Computed properties of Mg5Zn2O7 (C2/m)

The starting structure is that of MgO (Fm-3m), with 2/7 of the Mg replaced by Zn in one ordered arrangement.

How was it computed?
PBEsol: plane-wave DFT (our DFT code), gave the structure
HSE06@PBE: hybrid DFT (GPAW), at the PBEsol geometry
MACE-MPA-0: machine-learned potential, relaxed for itself

Computing times, on virtual CPUs of a shared Intel Xeon (Granite Rapids) server
Method | k-points | One run
PBEsol (our DFT code) | 7×7×4 | 91 s on 1 CPU
r2SCAN (our DFT code) | 7×7×4 | 64 s on 1 CPU
HSE06@PBE (GPAW) | 4×4×2 | not given
MACE-MPA-0 | n/a | under 1 s on 1 CPU
One run is the wall time to compute the 14-atom cell from scratch, at fixed geometry with those k-points, plus any analysis of its bands, orbitals and charges, which differs between methods.

Where are the atoms?
The crystal is monoclinic (C2/m). Its primitive cell in extended XYZ format, in Å:
14
Lattice="4.7305 -2.1131 0.004 4.7305 2.1131 0.004 -0.9405 0 6.6204" pbc="T T T"
O 0.983 0 2.827
O 3.784 0 1.901
O 6.594 0 0.934
O 0 0 0
O 1.927 0 5.695
O 4.736 0 4.727
O 7.538 0 3.801
Mg 6.628 0 5.69
Mg 2.851 0 3.792
Mg 5.669 0 2.836
Mg 1.893 0 0.939
Mg 4.731 0 0.004
Zn 0.015 0 4.718
Zn 8.506 0 1.91

Mg has 6 O at 2.08 to 2.12 Å; Zn has 6 O at 2.11 to 2.15 Å.

What is known of its stability?
At 0 K, PBEsol finds no imaginary vibration at the zone centre.

What does the calculation predict?
Property | Method and value
Band gap (eV) | PBEsol gives 2.69, HSE06@PBE gives 4.64
Formation energy (eV/atom) | PBEsol gives −2.372, MACE-MPA-0 gives −2.442
Volume per atom (Å³) | PBEsol gives 9.46, MACE-MPA-0 gives 9.78
Bulk modulus (GPa) | PBEsol gives 165, MACE-MPA-0 gives 157
Harmonic-mean electron mass (m_e) | PBEsol gives 0.307
Harmonic-mean hole mass (m_e) | PBEsol gives 1.57

In PBEsol the gap is indirect; the valence edge is mainly O p and Zn d; the conduction edge is mainly O s and Zn s.